Relaxed structures: La4AlGa3

Biaxial strain was applied to La4AlGa3 in the (001) plane. Positive strain is tensile. Indices refer to the conventional cell of the ordered crystal (Cm). The atoms and the rest of the lattice relaxed, so that the only stress is the imposed one.

La4AlGa3 (Cm), relaxed in r2SCAN:
{"group": "Cm", "cell": {"a": 9.254, "b": 8.537, "c": 6.221, "beta": 111.96}, "sites": [["Al", "2a", 0.1569, 0.5, 0.128], ["Ga", "2a", 0.1591, 0, 0.1346], ["Ga", "4b", 0.0913, 0.2498, 0.8657], ["La", "2a", 0.3026, 0, 0.7209], ["La", "2a", 0.3083, 0.5, 0.7253], ["La", "4b", 0.4452, 0.2498, 0.2799]]}

La4AlGa3 (Cm), relaxed in HSE06:
{"group": "Cm", "cell": {"a": 9.267, "b": 8.578, "c": 6.227, "beta": 111.74}, "sites": [["Al", "2a", 0.1568, 0.5, 0.1287], ["Ga", "2a", 0.1587, 0, 0.1345], ["Ga", "4b", 0.0917, 0.2499, 0.866], ["La", "2a", 0.3038, 0, 0.722], ["La", "2a", 0.309, 0.5, 0.7265], ["La", "4b", 0.4442, 0.2497, 0.2782]]}

La4AlGa3 (Cm), -2% biaxial strain in the (001) plane, relaxed in r2SCAN:
{"group": "Cm", "cell": {"a": 9.069, "b": 8.366, "c": 6.293, "beta": 111.2}, "sites": [["Al", "2a", 0.1564, 0.5, 0.1257], ["Ga", "2a", 0.1583, 0, 0.1318], ["Ga", "4b", 0.0918, 0.2496, 0.8678], ["La", "2a", 0.3024, 0, 0.718], ["La", "2a", 0.3069, 0.5, 0.7212], ["La", "4b", 0.4462, 0.2499, 0.2839]]}

La4AlGa3 (Cm), -2% biaxial strain in the (001) plane, relaxed in PBEsol:
{"group": "Cm", "cell": {"a": 8.769, "b": 8.221, "c": 6.221, "beta": 110.85}, "sites": [["Al", "2a", 0.1563, 0.5, 0.1245], ["Ga", "2a", 0.1582, 0, 0.1303], ["Ga", "4b", 0.0918, 0.249, 0.8687], ["La", "2a", 0.2992, 0, 0.7049], ["La", "2a", 0.303, 0.5, 0.7084], ["La", "4b", 0.4499, 0.25, 0.2972]]}

La4AlGa3 (Cm), -2% biaxial strain in the (001) plane, relaxed in HSE06:
{"group": "Cm", "cell": {"a": 9.084, "b": 8.403, "c": 6.301, "beta": 110.95}, "sites": [["Al", "2a", 0.1559, 0.5, 0.1258], ["Ga", "2a", 0.1576, 0, 0.1317], ["Ga", "4b", 0.0926, 0.2497, 0.8684], ["La", "2a", 0.3036, 0, 0.7187], ["La", "2a", 0.3078, 0.5, 0.7219], ["La", "4b", 0.445, 0.2499, 0.2826]]}

La4AlGa3 (Cm), -1% biaxial strain in the (001) plane, relaxed in r2SCAN:
{"group": "Cm", "cell": {"a": 9.162, "b": 8.451, "c": 6.257, "beta": 111.59}, "sites": [["Al", "2a", 0.1567, 0.5, 0.1269], ["Ga", "2a", 0.1587, 0, 0.1331], ["Ga", "4b", 0.0915, 0.2497, 0.8668], ["La", "2a", 0.3025, 0, 0.7195], ["La", "2a", 0.3076, 0.5, 0.7234], ["La", "4b", 0.4457, 0.2498, 0.2818]]}

La4AlGa3 (Cm), -1% biaxial strain in the (001) plane, relaxed in PBEsol:
{"group": "Cm", "cell": {"a": 8.859, "b": 8.305, "c": 6.191, "beta": 111.2}, "sites": [["Al", "2a", 0.1566, 0.5, 0.1255], ["Ga", "2a", 0.1585, 0, 0.1311], ["Ga", "4b", 0.0915, 0.2491, 0.868], ["La", "2a", 0.2994, 0, 0.7069], ["La", "2a", 0.3039, 0.5, 0.7111], ["La", "4b", 0.4493, 0.2499, 0.2947]]}

La4AlGa3 (Cm), -1% biaxial strain in the (001) plane, relaxed in HSE06:
{"group": "Cm", "cell": {"a": 9.177, "b": 8.488, "c": 6.263, "beta": 111.36}, "sites": [["Al", "2a", 0.1564, 0.5, 0.1274], ["Ga", "2a", 0.1581, 0, 0.1331], ["Ga", "4b", 0.0922, 0.2498, 0.8671], ["La", "2a", 0.3038, 0, 0.7208], ["La", "2a", 0.3085, 0.5, 0.7246], ["La", "4b", 0.4445, 0.2498, 0.2799]]}

La4AlGa3 (Cm), +1% biaxial strain in the (001) plane, relaxed in r2SCAN:
{"group": "Cm", "cell": {"a": 9.347, "b": 8.622, "c": 6.185, "beta": 112.35}, "sites": [["Al", "2a", 0.1572, 0.5, 0.1291], ["Ga", "2a", 0.1595, 0, 0.1362], ["Ga", "4b", 0.091, 0.2499, 0.8646], ["La", "2a", 0.3027, 0, 0.7221], ["La", "2a", 0.309, 0.5, 0.7272], ["La", "4b", 0.4448, 0.2496, 0.2781]]}

La4AlGa3 (Cm), +1% biaxial strain in the (001) plane, relaxed in PBEsol:
{"group": "Cm", "cell": {"a": 9.038, "b": 8.473, "c": 6.131, "beta": 111.92}, "sites": [["Al", "2a", 0.1571, 0.5, 0.1275], ["Ga", "2a", 0.1591, 0, 0.1331], ["Ga", "4b", 0.0911, 0.2494, 0.8664], ["La", "2a", 0.2997, 0, 0.7106], ["La", "2a", 0.3056, 0.5, 0.7162], ["La", "4b", 0.4482, 0.2496, 0.2899]]}

La4AlGa3 (Cm), +1% biaxial strain in the (001) plane, relaxed in HSE06:
{"group": "Cm", "cell": {"a": 9.362, "b": 8.66, "c": 6.195, "beta": 112.12}, "sites": [["Al", "2a", 0.1571, 0.5, 0.1296], ["Ga", "2a", 0.1591, 0, 0.1359], ["Ga", "4b", 0.0913, 0.25, 0.8648], ["La", "2a", 0.3037, 0, 0.7227], ["La", "2a", 0.3095, 0.5, 0.7278], ["La", "4b", 0.444, 0.2496, 0.2772]]}

La4AlGa3 (Cm), +2% biaxial strain in the (001) plane, relaxed in r2SCAN:
{"group": "Cm", "cell": {"a": 9.439, "b": 8.707, "c": 6.152, "beta": 112.76}, "sites": [["Al", "2a", 0.1575, 0.5, 0.1299], ["Ga", "2a", 0.16, 0, 0.1378], ["Ga", "4b", 0.0906, 0.2499, 0.8635], ["La", "2a", 0.3026, 0, 0.7234], ["La", "2a", 0.3097, 0.5, 0.7289], ["La", "4b", 0.4445, 0.2495, 0.2765]]}

La4AlGa3 (Cm), +2% biaxial strain in the (001) plane, relaxed in PBEsol:
{"group": "Cm", "cell": {"a": 9.127, "b": 8.557, "c": 6.098, "beta": 112.28}, "sites": [["Al", "2a", 0.1573, 0.5, 0.1285], ["Ga", "2a", 0.1594, 0, 0.1343], ["Ga", "4b", 0.0909, 0.2495, 0.8655], ["La", "2a", 0.2999, 0, 0.7125], ["La", "2a", 0.3064, 0.5, 0.7186], ["La", "4b", 0.4475, 0.2495, 0.2875]]}

La4AlGa3 (Cm), +2% biaxial strain in the (001) plane, relaxed in HSE06:
{"group": "Cm", "cell": {"a": 9.455, "b": 8.746, "c": 6.162, "beta": 112.49}, "sites": [["Al", "2a", 0.1573, 0.5, 0.1304], ["Ga", "2a", 0.1595, 0, 0.1374], ["Ga", "4b", 0.0911, 0.25, 0.8638], ["La", "2a", 0.3036, 0, 0.7234], ["La", "2a", 0.31, 0.5, 0.7289], ["La", "4b", 0.4437, 0.2494, 0.2762]]}

La4AlGa3 (Cm), +2% biaxial strain in the (001) plane, other dimensions held, relaxed in r2SCAN:
{"group": "Cm", "cell": {"a": 9.439, "b": 8.707, "c": 6.238, "beta": 112.36}, "sites": [["Al", "2a", 0.1573, 0.5, 0.1292], ["Ga", "2a", 0.1596, 0, 0.1368], ["Ga", "4b", 0.0909, 0.25, 0.8643], ["La", "2a", 0.3034, 0, 0.7256], ["La", "2a", 0.3101, 0.5, 0.7305], ["La", "4b", 0.4439, 0.2496, 0.2746]]}

La4AlGa3 (Cm), +2% biaxial strain in the (001) plane, other dimensions held, relaxed in PBEsol:
{"group": "Cm", "cell": {"a": 9.127, "b": 8.557, "c": 6.178, "beta": 111.93}, "sites": [["Al", "2a", 0.1572, 0.5, 0.1278], ["Ga", "2a", 0.1591, 0, 0.1336], ["Ga", "4b", 0.0911, 0.2496, 0.8661], ["La", "2a", 0.3006, 0, 0.7144], ["La", "2a", 0.3068, 0.5, 0.7198], ["La", "4b", 0.4471, 0.2496, 0.2861]]}

La4AlGa3 (Cm), +2% biaxial strain in the (001) plane, other dimensions held, relaxed in HSE06:
{"group": "Cm", "cell": {"a": 9.455, "b": 8.746, "c": 6.244, "beta": 112.12}, "sites": [["Al", "2a", 0.1571, 0.5, 0.1298], ["Ga", "2a", 0.1591, 0, 0.1364], ["Ga", "4b", 0.0914, 0.2501, 0.8646], ["La", "2a", 0.3043, 0, 0.7257], ["La", "2a", 0.3104, 0.5, 0.7304], ["La", "4b", 0.4431, 0.2495, 0.2743]]}
